Relaxed structures: Zr4RuAlC2

In Zr4RuAlC2, one C atom in 8 was replaced by N or Ge. All runs used one cell of 32 atoms, in which the atoms and the lattice relaxed.

Zr4RuAlC2 (P-6m2), relaxed in r2SCAN+SOC:
{"group": "P-6m2", "cell": {"a": 3.282, "c": 14.122}, "sites": [["Al", "1b", 0, 0, 0.5], ["C", "2i", "2/3", "1/3", 0.242], ["Ru", "1c", "1/3", "2/3", 0], ["Zr", "2g", 0, 0, 0.1454], ["Zr", "2h", "1/3", "2/3", 0.3313]]}

Zr4RuAlC2 (P-6m2), relaxed in HSE06:
{"group": "P-6m2", "cell": {"a": 3.267, "c": 14.075}, "sites": [["Al", "1b", 0, 0, 0.5], ["C", "2i", "2/3", "1/3", 0.2417], ["Ru", "1c", "1/3", "2/3", 0], ["Zr", "2g", 0, 0, 0.1452], ["Zr", "2h", "1/3", "2/3", 0.3308]]}

N substituting for C in Zr4RuAlC2 (P-6m2), 1 in 8, relaxed in r2SCAN:
{"group": "P3m1", "cell": {"a": 6.54, "c": 14.142}, "sites": [["Al", "1c", "2/3", "1/3", 0.5014], ["Al", "3d", 0.1622, 0.3244, 0.5006], ["C", "1a", 0, 0, 0.2424], ["C", "3d", 0.0005, 0.5002, 0.7575], ["C", "3d", 0.5, 0, 0.2426], ["N", "1a", 0, 0, 0.7578], ["Ru", "1b", "1/3", "2/3", 0.9984], ["Ru", "3d", 0.325, 0.1625, 0.9994], ["Zr", "1b", "1/3", "2/3", 0.3324], ["Zr", "1b", "1/3", "2/3", 0.6668], ["Zr", "1c", "2/3", "1/3", 0.1451], ["Zr", "1c", "2/3", "1/3", 0.8554], ["Zr", "3d", 0.1665, 0.333, 0.1459], ["Zr", "3d", 0.1667, 0.3334, 0.8536], ["Zr", "3d", 0.3325, 0.1662, 0.6689], ["Zr", "3d", 0.3335, 0.1668, 0.3317]]}

N substituting for C in Zr4RuAlC2 (P-6m2), 1 in 8, relaxed in PBEsol:
{"group": "P3m1", "cell": {"a": 6.469, "c": 14.091}, "sites": [["Al", "1c", "2/3", "1/3", 0.5015], ["Al", "3d", 0.1643, 0.3287, 0.5005], ["C", "1a", 0, 0, 0.2419], ["C", "3d", 0.0002, 0.5001, 0.7581], ["C", "3d", 0.5001, 0.0002, 0.2418], ["N", "1a", 0, 0, 0.7583], ["Ru", "1b", "1/3", "2/3", 0.9986], ["Ru", "3d", 0.3253, 0.1627, 0.9994], ["Zr", "1b", "1/3", "2/3", 0.3319], ["Zr", "1b", "1/3", "2/3", 0.6674], ["Zr", "1c", "2/3", "1/3", 0.1456], ["Zr", "1c", "2/3", "1/3", 0.8549], ["Zr", "3d", 0.1665, 0.3329, 0.853], ["Zr", "3d", 0.1665, 0.333, 0.1464], ["Zr", "3d", 0.3321, 0.166, 0.6691], ["Zr", "3d", 0.3336, 0.1668, 0.3316]]}

N substituting for C in Zr4RuAlC2 (P-6m2), 1 in 8, relaxed in r2SCAN+SOC:
{"group": "P3m1", "cell": {"a": 6.541, "c": 14.14}, "sites": [["Al", "1c", "2/3", "1/3", 0.5014], ["Al", "3d", 0.1622, 0.3243, 0.5006], ["C", "1a", 0, 0, 0.2424], ["C", "3d", 0.0005, 0.5002, 0.7574], ["C", "3d", 0.5, 0, 0.2426], ["N", "1a", 0, 0, 0.7577], ["Ru", "1b", "1/3", "2/3", 0.9984], ["Ru", "3d", 0.3249, 0.1625, 0.9994], ["Zr", "1b", "1/3", "2/3", 0.3324], ["Zr", "1b", "1/3", "2/3", 0.6668], ["Zr", "1c", "2/3", "1/3", 0.145], ["Zr", "1c", "2/3", "1/3", 0.8555], ["Zr", "3d", 0.1665, 0.333, 0.1459], ["Zr", "3d", 0.1667, 0.3334, 0.8536], ["Zr", "3d", 0.3325, 0.1662, 0.669], ["Zr", "3d", 0.3335, 0.1667, 0.3316]]}

N substituting for C in Zr4RuAlC2 (P-6m2), 1 in 8, relaxed in HSE06 (doubtful: the cells may differ in a second way, such as a distortion that only some of them made, so their differences needn't come from the stated change):
{"group": "P3m1", "cell": {"a": 6.532, "c": 14.076}, "sites": [["Al", "1c", "2/3", "1/3", 0.5013], ["Al", "3d", 0.1672, 0.3345, 0.5006], ["C", "1a", 0, 0, 0.2443], ["C", "3d", 0.5009, 0.0018, 0.7579], ["C", "3d", 0.501, 0.002, 0.2422], ["N", "1a", 0, 0, 0.7556], ["Ru", "1b", "1/3", "2/3", 0.998], ["Ru", "3d", 0.2863, 0.1432, 0.9994], ["Zr", "1b", "1/3", "2/3", 0.3313], ["Zr", "1b", "1/3", "2/3", 0.668], ["Zr", "1c", "2/3", "1/3", 0.1421], ["Zr", "1c", "2/3", "1/3", 0.8584], ["Zr", "3d", 0.1664, 0.3329, 0.1465], ["Zr", "3d", 0.1668, 0.3337, 0.8531], ["Zr", "3d", 0.3337, 0.1669, 0.6698], ["Zr", "3d", 0.3347, 0.1673, 0.3309]]}

Ge substituting for C in Zr4RuAlC2 (P-6m2), 1 in 8, relaxed in r2SCAN:
{"group": "P3m1", "cell": {"a": 6.672, "c": 14.119}, "sites": [["Al", "1c", "2/3", "1/3", 0.4918], ["Al", "3d", 0.1816, 0.3632, 0.4985], ["C", "1a", 0, 0, 0.244], ["C", "3d", 0.5004, 0.0008, 0.7591], ["C", "3d", 0.5006, 0.0012, 0.2422], ["Ge", "1a", 0, 0, 0.756], ["Ru", "1b", "1/3", "2/3", 0.0041], ["Ru", "3d", 0.3441, 0.1721, 0.0022], ["Zr", "1b", "1/3", "2/3", 0.3266], ["Zr", "1b", "1/3", "2/3", 0.6738], ["Zr", "1c", "2/3", "1/3", 0.1461], ["Zr", "1c", "2/3", "1/3", 0.8536], ["Zr", "3d", 0.166, 0.3319, 0.1452], ["Zr", "3d", 0.1762, 0.3524, 0.8633], ["Zr", "3d", 0.333, 0.1665, 0.3311], ["Zr", "3d", 0.3604, 0.1802, 0.6598]]}

Ge substituting for C in Zr4RuAlC2 (P-6m2), 1 in 8, relaxed in PBEsol:
{"group": "P3m1", "cell": {"a": 6.587, "c": 14.105}, "sites": [["Al", "1c", "2/3", "1/3", 0.4912], ["Al", "3d", 0.1769, 0.3537, 0.4986], ["C", "1a", 0, 0, 0.2428], ["C", "3d", 0.5, 0, 0.7595], ["C", "3d", 0.5002, 0.0003, 0.242], ["Ge", "1a", 0, 0, 0.756], ["Ru", "1b", "1/3", "2/3", 0.0039], ["Ru", "3d", 0.3493, 0.1746, 0.0022], ["Zr", "1b", "1/3", "2/3", 0.3281], ["Zr", "1b", "1/3", "2/3", 0.6728], ["Zr", "1c", "2/3", "1/3", 0.1478], ["Zr", "1c", "2/3", "1/3", 0.8522], ["Zr", "3d", 0.1661, 0.3322, 0.1465], ["Zr", "3d", 0.1766, 0.3532, 0.8623], ["Zr", "3d", 0.3325, 0.1663, 0.3309], ["Zr", "3d", 0.3617, 0.1809, 0.6597]]}

Ge substituting for C in Zr4RuAlC2 (P-6m2), 1 in 8, relaxed in r2SCAN+SOC:
{"group": "P3m1", "cell": {"a": 6.672, "c": 14.124}, "sites": [["Al", "1c", "2/3", "1/3", 0.4918], ["Al", "3d", 0.1819, 0.3638, 0.4986], ["C", "1a", 0, 0, 0.2441], ["C", "3d", 0.5005, 0.0009, 0.759], ["C", "3d", 0.5006, 0.0013, 0.2423], ["Ge", "1a", 0, 0, 0.7559], ["Ru", "1b", "1/3", "2/3", 0.0041], ["Ru", "3d", 0.344, 0.172, 0.0022], ["Zr", "1b", "1/3", "2/3", 0.3266], ["Zr", "1b", "1/3", "2/3", 0.6738], ["Zr", "1c", "2/3", "1/3", 0.1462], ["Zr", "1c", "2/3", "1/3", 0.8535], ["Zr", "3d", 0.1659, 0.3319, 0.1452], ["Zr", "3d", 0.1762, 0.3523, 0.8632], ["Zr", "3d", 0.333, 0.1665, 0.3311], ["Zr", "3d", 0.3605, 0.1802, 0.6597]]}

Ge substituting for C in Zr4RuAlC2 (P-6m2), 1 in 8, relaxed in HSE06:
{"group": "P3m1", "cell": {"a": 6.66, "c": 14.019}, "sites": [["Al", "1c", "2/3", "1/3", 0.492], ["Al", "3d", 0.1785, 0.357, 0.4985], ["C", "1a", 0, 0, 0.2435], ["C", "3d", 0.5006, 0.0011, 0.7592], ["C", "3d", 0.5007, 0.0013, 0.242], ["Ge", "1a", 0, 0, 0.7569], ["Ru", "1b", "1/3", "2/3", 0.0041], ["Ru", "3d", 0.3388, 0.1694, 0.0022], ["Zr", "1b", "1/3", "2/3", 0.3262], ["Zr", "1b", "1/3", "2/3", 0.674], ["Zr", "1c", "2/3", "1/3", 0.1439], ["Zr", "1c", "2/3", "1/3", 0.8562], ["Zr", "3d", 0.166, 0.3319, 0.1435], ["Zr", "3d", 0.1762, 0.3525, 0.8646], ["Zr", "3d", 0.333, 0.1665, 0.3297], ["Zr", "3d", 0.3605, 0.1802, 0.6614]]}
